Monoclinic Ca2OBrI from first principles

Ca2OBrI was modelled from Sr2OBrI (C2/m) by replacing Sr by Ca.

Method
Structure relaxed by r2SCAN in our DFT code. Also run on that structure: the hybrid HSE06 (VASP). Relaxed separately: PBEsol (our DFT code) and the machine-learned potential SevenNet-l3i5.

Computing times, on virtual CPUs of a shared AMD EPYC server
Method | k-points | One run
r2SCAN (our DFT code) | 6×6×3 | 86 s on 1 CPU
PBEsol (our DFT code) | 6×6×3 | 59 s on 1 CPU
r2SCAN+D4 (our DFT code) | 6×6×3 | 67 s on 1 CPU
Hartree-Fock (VASP) | 3×3×2 | not given
HSE06 (VASP) | 3×3×2 | not given
SevenNet-l3i5 | n/a | under 1 s on 1 CPU
One run is the wall time to compute the 10-atom cell from scratch, at fixed geometry with those k-points, plus any analysis of its bands, orbitals and charges, which differs between methods.

Spin-orbit coupling is left out of the properties listed below, though the crystal holds I. The formation energy's elemental references include the Br2 molecule and the I2 molecule.

Structure
The crystal is monoclinic (C2/m). Its primitive cell in fractional coordinates:
a, b, c = 7.767, 7.767, 9.259 Å; α, β, γ = 101.83°, 101.83°, 31.26°
O 0.3078 0.3078 0.4382
O 0.6922 0.6922 0.5618
Br 0.0373 0.0373 0.7144
Br 0.9627 0.9627 0.2856
Ca 0.161 0.161 0.458
Ca 0.839 0.839 0.542
Ca 0.3295 0.3295 0.2184
Ca 0.6705 0.6705 0.7816
I 0.3341 0.3341 0.8655
I 0.6659 0.6659 0.1345

Properties
Property | r2SCAN | HSE06 | PBEsol | SevenNet-l3i5
Band gap (eV) | 4.47 | 5.07 | 3.83 | n/a
Formation energy (eV/atom) | −2.605 | n/a | −2.417 | −2.341
Volume per atom (Å³) | 28.32 | n/a | 27.41 | 29.35
Mean static permittivity | 7.3 | n/a | 7.8 | n/a
Bulk modulus (GPa) | n/a | n/a | 25 | 20
Harmonic-mean electron mass (m_e) | 0.892 | n/a | 0.857 | n/a

In r2SCAN the gap is indirect; the valence edge is mainly I p; the conduction edge is mainly Ca d. Hartree-Fock typically makes a semiconductor's gap 5.9 eV too wide. Hartree-Fock in the program VASP disagrees on the band gap, giving 11.39 eV.

Stability
At 0 K, r2SCAN finds no imaginary vibration at the zone centre.